HgAl5 (P-6m2)

HgAl5 was modelled from MgGa5 (P-6m2) by replacing Mg by Hg, then replacing Ga by Al.

The geometry is from r2SCAN (VASP, 520 eV cutoff) under symmetry constraints. Values from PBEsol (VASP) and the machine-learned potential PET-OMAD-S follow a separate relaxation.

Computing times, on virtual CPUs of a shared AMD EPYC server
Method | k-points | One run
r2SCAN (VASP) | 15×15×3 | not given
r2SCAN (GPAW) | 15×15×3 | 3.5 min on 2 CPUs
PBEsol (VASP) | 15×15×3 | not given
r2SCAN+D4 (VASP) | 15×15×3 | not given
PET-OMAD-S | n/a | under 1 s on 1 CPU
One run is the wall time to compute the 6-atom cell from scratch, at fixed geometry with those k-points, plus any analysis of its bands, orbitals and charges, which differs between methods.

A machine-learned potential finds that this structure, once disturbed, distorts and gains at least 37 meV per atom. The density of states is a broadened average over interpolated bands, and can be 20% or more from the value at the Fermi level itself.

The crystal is hexagonal (P-6m2). Its primitive cell in POSCAR format:
HgAl5
1.0
2.8731 0 0
-1.4366 2.4882 0
0 0 14.7886
Hg Al
1 5
Direct
0 0 0
0.6667 0.3333 0.8124
0 0 0.6554
0.6667 0.3333 0.5
0 0 0.3446
0.6667 0.3333 0.1876

Property | Method and value
Formation energy (eV/atom) | r2SCAN gives 0.150, PBEsol gives 0.090, PET-OMAD-S gives 0.089
Volume per atom (Å³) | r2SCAN gives 17.62, PBEsol gives 17.65, PET-OMAD-S gives 17.53
Density of states at E_F (states/eV per atom) | r2SCAN gives 0.39, PBEsol gives 0.42

It has no band gap in r2SCAN, and the states at the Fermi level are mainly Al p and Al s.

At 0 K, PET-OMAD-S finds almost no stiffness against one strain. In r2SCAN it is unstable against its elements.